Relaxed structures: Ta2Nb3N5

In Ta2Nb3N5, every N atom was replaced by C or P. Each began in the structure of Ta2Nb3N5, and the atoms and the lattice relaxed within its symmetry.

Ta2Nb3N5 (Immm), unstable to distortion according to a learned potential, relaxed in PBEsol (VASP):
{"group": "Immm", "cell": {"a": 3.068, "b": 4.348, "c": 15.783}, "sites": [["N", "2a", 0, 0, 0], ["N", "4i", 0, 0, 0.1896], ["N", "4i", 0, 0, 0.3943], ["Nb", "2d", 0, 0.5, 0], ["Nb", "4j", 0, 0.5, 0.2101], ["Ta", "4j", 0, 0.5, 0.406]]}

Ta2Nb3C5 (Immm), relaxed in PBEsol (VASP):
{"group": "Immm", "cell": {"a": 3.141, "b": 4.451, "c": 15.714}, "sites": [["C", "2a", 0, 0, 0], ["C", "4i", 0, 0, 0.199], ["C", "4i", 0, 0, 0.3998], ["Nb", "2d", 0, 0.5, 0], ["Nb", "4j", 0, 0.5, 0.2006], ["Ta", "4j", 0, 0.5, 0.4001]]}

Ta2Nb3P5 (Immm), unstable to distortion according to a learned potential, relaxed in PBEsol (VASP):
{"group": "Immm", "cell": {"a": 3.473, "b": 4.952, "c": 18.572}, "sites": [["Nb", "2d", 0, 0.5, 0], ["Nb", "4j", 0, 0.5, 0.2156], ["P", "2a", 0, 0, 0], ["P", "4i", 0, 0, 0.189], ["P", "4i", 0, 0, 0.3931], ["Ta", "4j", 0, 0.5, 0.4116]]}

Ta2Nb3C5 (Immm), held on the lattice of Ta2Nb3N5, relaxed in r2SCAN (VASP):
{"group": "Immm", "cell": {"a": 3.08, "b": 4.361, "c": 16.006}, "sites": [["C", "2a", 0, 0, 0], ["C", "4i", 0, 0, 0.1986], ["C", "4i", 0, 0, 0.3998], ["Nb", "2d", 0, 0.5, 0], ["Nb", "4j", 0, 0.5, 0.2008], ["Ta", "4j", 0, 0.5, 0.4]]}

Ta2Nb3C5 (Immm), held on the lattice of Ta2Nb3N5, relaxed in PBEsol (VASP):
{"group": "Immm", "cell": {"a": 3.068, "b": 4.348, "c": 15.783}, "sites": [["C", "2a", 0, 0, 0], ["C", "4i", 0, 0, 0.199], ["C", "4i", 0, 0, 0.3998], ["Nb", "2d", 0, 0.5, 0], ["Nb", "4j", 0, 0.5, 0.2006], ["Ta", "4j", 0, 0.5, 0.4001]]}
